Relaxed structures: ZnIn2SiO6

In ZnIn2SiO6, every In atom was replaced by Al or Ga. Each began in the structure of ZnIn2SiO6, and the atoms and the lattice relaxed within its symmetry.

ZnAl2SiO6 (P4/mmm), unstable to distortion according to a learned potential, relaxed in PBEsol (Quantum ESPRESSO):
{"group": "P4/mmm", "cell": {"a": 3.592, "c": 7.43}, "sites": [["Al", "2h", 0.5, 0.5, 0.2706], ["O", "2e", 0, 0.5, 0.5], ["O", "2f", 0, 0.5, 0], ["O", "2g", 0, 0, 0.2298], ["Si", "1a", 0, 0, 0], ["Zn", "1b", 0, 0, 0.5]]}

ZnGa2SiO6 (P4/mmm), unstable to distortion according to a learned potential, relaxed in PBEsol (Quantum ESPRESSO):
{"group": "P4/mmm", "cell": {"a": 3.586, "c": 7.664}, "sites": [["Ga", "2h", 0.5, 0.5, 0.2755], ["O", "2e", 0, 0.5, 0.5], ["O", "2f", 0, 0.5, 0], ["O", "2g", 0, 0, 0.2279], ["Si", "1a", 0, 0, 0], ["Zn", "1b", 0, 0, 0.5]]}

ZnGa2SiO6 (P4/mmm), held on the lattice of ZnIn2SiO6, relaxed in PBEsol (Quantum ESPRESSO):
{"group": "P4/mmm", "cell": {"a": 3.667, "c": 7.593}, "sites": [["Ga", "2h", 0.5, 0.5, 0.2789], ["O", "2e", 0, 0.5, 0.5], ["O", "2f", 0, 0.5, 0], ["O", "2g", 0, 0, 0.227], ["Si", "1a", 0, 0, 0], ["Zn", "1b", 0, 0, 0.5]]}
